Tetragonal Ti2Co4CuRh from first principles

This crystal was modelled from TiCo2Cu (P4/mmm) by making a 1 + 1 superlattice of Cu and Rh (001) planes.

Method
PBEsol: plane-wave DFT (VASP), gave the structure
MACE-MPA-0: machine-learned potential, relaxed for itself
TM: meta-GGA DFT (VASP), at the PBEsol geometry
LDA: plane-wave DFT (our DFT code), relaxed for itself

Computing times, on virtual CPUs of a shared Intel Xeon server
Method | k-points | One run
PBEsol (VASP) | 10×10×6 | not given
LDA (our DFT code) | 10×10×6 | 93 s on 1 CPU
r2SCAN (our DFT code) | 10×10×6 | 2.4 min on 1 CPU
TM (VASP) | 10×10×6 | not given
MACE-MPA-0 | n/a | under 1 s on 1 CPU
PBEsol+DMFT (w2dynamics) | 10×10×6 | not given
One run is the wall time to compute the 8-atom cell from scratch, at fixed geometry with those k-points, plus any analysis of its bands, orbitals and charges, which differs between methods. DMFT's k-points and times are for primitive cells, which can have fewer atoms, and one run covers its bands and all the iterations of its loop.

TM is Tao and Mo's meta-GGA, which comes from an expansion of the density matrix. The density of states is a broadened average over interpolated bands, and can be 20% or more from the value at the Fermi level itself. The spins were started parallel, and another order may lie lower.

Structure
{"space_group": "P4/mmm (No. 123)", "abc_angstrom": [3.638, 3.638, 7.025], "angles": [90, 90, 90], "sites": [["Ti", "1a", 0, 0, 0], ["Ti", "1b", 0, 0, 0.5], ["Co", "4i", 0, 0.5, 0.257], ["Rh", "1c", 0.5, 0.5, 0], ["Cu", "1d", 0.5, 0.5, 0.5]]}

Properties
Property | Method and value
Formation energy (eV/atom) | PBEsol gives −0.327, MACE-MPA-0 gives −0.307
Spin moment per atom (μB) | PBEsol gives 0.11, TM gives 0.37, LDA gives 0.00
Volume per atom (Å³) | PBEsol gives 11.62, MACE-MPA-0 gives 12.25
Bulk modulus (GPa) | MACE-MPA-0 gives 209
Density of states within 0.4 eV of E_F (states/eV per atom) | PBEsol gives 1.15, TM gives 0.93, LDA gives 1.14

It has no band gap in PBEsol, and the states at the Fermi level are mainly Co d. The hybrid HSE06 in our DFT code has no result, as its electronic state failed the program's own checks. Dynamical mean-field theory (PBEsol+DMFT in w2dynamics; U = 7.3 eV and J = 0.88 eV on Co d; U = 4.5 eV and J = 0.67 eV on Rh d; U = 3.7 eV and J = 0.57 eV on Ti d) describes the paramagnet at 600 K. Such results depend on U and J. The paramagnet is a Fermi liquid. It has a mass enhancement of 1.6 and no large unscreened d moment.

Stability
At 0 K, r2SCAN in our DFT code finds no imaginary vibration at the zone centre.